Relaxed structures: Mo15Co

One point defect at a time was put into Mo15Co: Co-on-Mo antisite (site 1 of 4); Mo vacancy (site 4 of 4). The perfect cell has 32 atoms. Its lattice was held, and the atoms relaxed.

A neutral Co-on-Mo antisite (site 1 of 4) in Mo15Co (Pm-3m), 32-atom cell, spin-polarized, relaxed in PBEsol:
{"group": "Fm-3m", "cell": {"a": 12.446}, "sites": [["Co", "4b", 0, 0, 0.5], ["Co", "8c", 0.25, 0.25, 0.25], ["Mo", "4a", 0, 0, 0], ["Mo", "24d", 0, 0.25, 0.25], ["Mo", "24e", 0, 0, 0.2538], ["Mo", "32f", 0.1247, 0.1247, 0.1247], ["Mo", "32f", 0.1253, 0.1253, 0.3747]]}

A neutral Co-on-Mo antisite (site 1 of 4) in Mo15Co (Pm-3m), 32-atom cell, spin-polarized, relaxed in r2SCAN (doubtful):
{"group": "Fm-3m", "cell": {"a": 12.541}, "sites": [["Co", "4b", 0, 0, 0.5], ["Co", "8c", 0.25, 0.25, 0.25], ["Mo", "4a", 0, 0, 0], ["Mo", "24d", 0, 0.25, 0.25], ["Mo", "24e", 0, 0, 0.253], ["Mo", "32f", 0.1248, 0.1248, 0.1248], ["Mo", "32f", 0.1252, 0.1252, 0.3748]]}

A neutral Mo vacancy (site 4 of 4) in Mo15Co (Pm-3m), 32-atom cell, spin-polarized, relaxed in PBEsol:
{"group": "R3m", "cell": {"a": 8.801, "c": 21.557}, "sites": [["Co", "3a", 0, 0, 0.0032], ["Co", "3a", 0, 0, 0.4976], ["Mo", "3a", 0, 0, 0.1252], ["Mo", "3a", 0, 0, 0.2498], ["Mo", "3a", 0, 0, 0.3745], ["Mo", "3a", 0, 0, 0.625], ["Mo", "3a", 0, 0, 0.7513], ["Mo", "9b", 0.0016, 0.5008, 0.9999], ["Mo", "9b", 0.002, 0.501, 0.5005], ["Mo", "9b", 0.0041, 0.502, 0.6243], ["Mo", "9b", 0.167, 0.3339, 0.0836], ["Mo", "9b", 0.1671, 0.3342, 0.7078], ["Mo", "9b", 0.1678, 0.3356, "5/24"], ["Mo", "9b", 0.1682, 0.3365, 0.5832], ["Mo", "9b", 0.1689, 0.3378, 0.4586]]}

A neutral Mo vacancy (site 4 of 4) in Mo15Co (Pm-3m), 32-atom cell, spin-polarized, relaxed in r2SCAN (doubtful):
{"group": "R3m", "cell": {"a": 8.868, "c": 21.722}, "sites": [["Co", "3a", 0, 0, 0.0018], ["Co", "3a", 0, 0, 0.4984], ["Mo", "3a", 0, 0, 0.1252], ["Mo", "3a", 0, 0, 0.2497], ["Mo", "3a", 0, 0, 0.3745], ["Mo", "3a", 0, 0, 0.6252], ["Mo", "3a", 0, 0, 0.7509], ["Mo", "9b", 0.0001, 0.5, 0.7502], ["Mo", "9b", 0.002, 0.501, 0], ["Mo", "9b", 0.0024, 0.5012, 0.5006], ["Mo", "9b", 0.0048, 0.5024, 0.6244], ["Mo", "9b", 0.1669, 0.3338, 0.5832], ["Mo", "9b", 0.1674, 0.3349, 0.7079], ["Mo", "9b", 0.1675, 0.3351, 0.2082], ["Mo", "9b", 0.1688, 0.3377, 0.4586]]}
